Crystal record: Ti2Cl3IBr2 (Pm)

Ti2Cl3IBr2 was derived from Ti2Cl3I3 (Pm; itself made from TiI3 by substitution) by replacing 66.7% of the I by Br in an ordered pattern.

Method
The geometry is from PBE+D3(BJ) (GPAW, 550 eV cutoff) under symmetry constraints.

Computing times, on virtual CPUs of a shared server
Method | k-points | One run
PBE+D3(BJ) (GPAW) | 6×6×6 | 2.9 min on 8 CPUs
One run is the wall time to compute the 8-atom cell from scratch, at fixed geometry with those k-points, plus any analysis of its bands, orbitals and charges, which differs between methods.

The density of states is a broadened average over interpolated bands, and can be 20% or more from the value at the Fermi level itself. The orbitals' densities at the program's own Fermi level add up to more than the PBE+D3(BJ) density of states. Two such values in three are over 10% too low, and some by half. PBE+D3(BJ) often misses the gap of magnetic compounds like this one. The formation energy's elemental references include the Br2 molecule and the I2 molecule. The spins were started parallel, and another order may lie lower. The k-mesh alone can make changes of about 3% in the density of states, so its trend here is hardly resolved. A review of the runs doubts the density of states, as the average over energy may be centred away from the program's own Fermi level.

Structure
The crystal is monoclinic (Pm). Its primitive cell in POSCAR format:
Ti2Cl3IBr2
1.0
0 6.7286 -0.226
-5.8218 0 0
0 -2.8866 5.5849
Cl Ti Br I
3 2 2 1
Direct
0.0115 0 0.7041
0.2881 0.5 0.9841
0.0238 0.5 0.3179
0.0018 0.739 0.9984
0.0018 0.261 0.9984
0.6951 0.5 0.6563
0.3106 0 0.3237
0.6673 0 0.0172

Properties
Property | PBE+D3(BJ)
Formation energy (eV/atom) | −1.531
Spin moment per atom (μB) | 0.03
Volume per atom (Å³) | 26.87
Density of states within 0.4 eV of E_F (states/eV per atom) | 0.50

It has no band gap in PBE+D3(BJ), and the states at the Fermi level are mainly Ti d.